CuH2AsO4 (Pna21)

The starting structure is that of LiH2PO4 (Pna2_1), with Li replaced by Cu and P replaced by As.

How was it computed?
We optimised the atoms and lattice with plane-wave PBE, keeping the symmetry.

Computing times, on virtual CPUs of a shared Intel Xeon (Granite Rapids) server
Method | k-points | One run
PBE | 3×3×3 | 2 min on 2 CPUs
r2SCAN+D3(BJ) | 3×3×3 | 1.8 min on 2 CPUs
PBE0 | 2×2×2 | 4.8 min on 6 CPUs
One run is the wall time to compute the 32-atom cell from scratch, at fixed geometry with those k-points, plus any analysis of its bands, orbitals and charges, which differs between methods.

Where are the atoms?
{"space_group": "Pna21 (No. 33)", "abc_angstrom": [7.155, 8.188, 7.088], "angles": [90, 90, 90], "sites": [["H", "4a", 0.0361, 0.8477, 0.4017], ["H", "4a", 0.0159, 0.3935, 0.062], ["O", "4a", 0.269, 0.3198, 0.3827], ["O", "4a", 0.0928, 0.4937, 0.0863], ["O", "4a", 0.0598, 0.1016, 0.7055], ["O", "4a", 0.4055, 0.2921, 0.017], ["Cu", "4a", 0.0206, 0.255, 0.4679], ["As", "4a", 0.3105, 0.4316, 0.1824]]}

Cu has 4 O at 1.95 to 2.37 Å; As has 4 O at 1.68 to 1.77 Å.

What does the calculation predict?
Property | PBE
Formation energy (eV/atom) | −0.906
Bulk modulus (GPa) | 31
Shear modulus (GPa) | 9

What is known of its stability?
At 0 K, PBE finds no imaginary vibration at the zone centre, though the machine-learned potential PET-OMat-S+D3(BJ) finds it unstable against strain.